Computed properties of Sn4SO7 (R3)

This crystal was derived from PbO2 (Pa-3) by replacing 12.5% of the O by S in an ordered pattern, then replacing Pb by Sn.

We optimised the atoms and lattice with plane-wave PBEsol in GPAW, keeping the symmetry. We then ran the hybrid HSE06 (VASP) and r2SCAN (VASP) on the result. For comparison we relaxed it with the machine-learned potential MACE-MPA-0.

Computing times, on virtual CPUs of a shared Intel Xeon server
Method | k-points | One run
PBEsol (GPAW) | 6×6×6 | 3.6 min on 4 CPUs
r2SCAN (VASP) | 6×6×6 | not given
HSE06 (VASP) | 6×6×6 | not given
MACE-MPA-0 | n/a | under 1 s on 1 CPU
One run is the wall time to compute the 12-atom cell from scratch, at fixed geometry with those k-points, plus any analysis of its bands, orbitals and charges, which differs between methods. HSE06 (VASP) takes its exact exchange from every second k-point along each axis.

The formation energy's elemental references include the S8 molecule.

The crystal is trigonal (R3). Its primitive cell in POSCAR format:
Sn4SO7
1.0
5.2482 -0.1095 -0.1095
-0.1095 5.2482 -0.1095
-0.1095 -0.1095 5.2482
S O Sn
1 7 4
Direct
0.3743 0.3743 0.3743
0.7032 0.7032 0.7032
0.1776 0.6649 0.8189
0.8441 0.3363 0.1371
0.8189 0.1776 0.6649
0.1371 0.8441 0.3363
0.6649 0.8189 0.1776
0.3363 0.1371 0.8441
0.9873 0.9873 0.9873
0.4884 0.9598 0.508
0.508 0.4884 0.9598
0.9598 0.508 0.4884

At 0 K, MACE-MPA-0 finds no imaginary vibration at the zone centre.

Property | Method and value
Band gap (eV) | PBEsol gives 0.20, HSE06 gives 1.49, r2SCAN gives 0.78
Formation energy (eV/atom) | PBEsol gives −1.373, MACE-MPA-0 gives −1.415
Volume per atom (Å³) | PBEsol gives 12.03, MACE-MPA-0 gives 12.50
Bulk modulus (GPa) | MACE-MPA-0 gives 147
Harmonic-mean electron mass (m_e) | r2SCAN gives 0.129
Harmonic-mean hole mass (m_e) | r2SCAN gives 2.33